Relaxed structures from a DFT study of SiGe (F-43m) with Sb on 3.7% of the Ge sites (8.7×10²⁰ cm⁻³); ordered alloy, periodic array of neutral dopants, at the undoped r2SCAN lattice

They can include metastable forms, forms that only their symmetry keeps from distorting, and reference structures, such as a clean host or a free molecule. Many lattices were held, and may come from another functional.

A doped cell (Ge26Si27Sb), relaxed in r2SCAN on the undoped crystal's lattice:
{"group": "F-43m", "cell": {"a": 16.64}, "sites": [["Ge", "16e", 0.1665, 0.1665, 0.6665], ["Ge", "16e", 0.1667, 0.1667, 0.3333], ["Ge", "24f", 0, 0, 0.3336], ["Ge", "48h", 0.0011, 0.168, 0.168], ["Sb", "4a", 0, 0, 0], ["Si", "4c", 0.25, 0.25, 0.25], ["Si", "16e", 0.0833, 0.0833, 0.5833], ["Si", "16e", 0.0889, 0.0889, 0.9111], ["Si", "24g", 0.0838, 0.25, 0.75], ["Si", "48h", 0.0832, 0.0832, 0.2506]]}
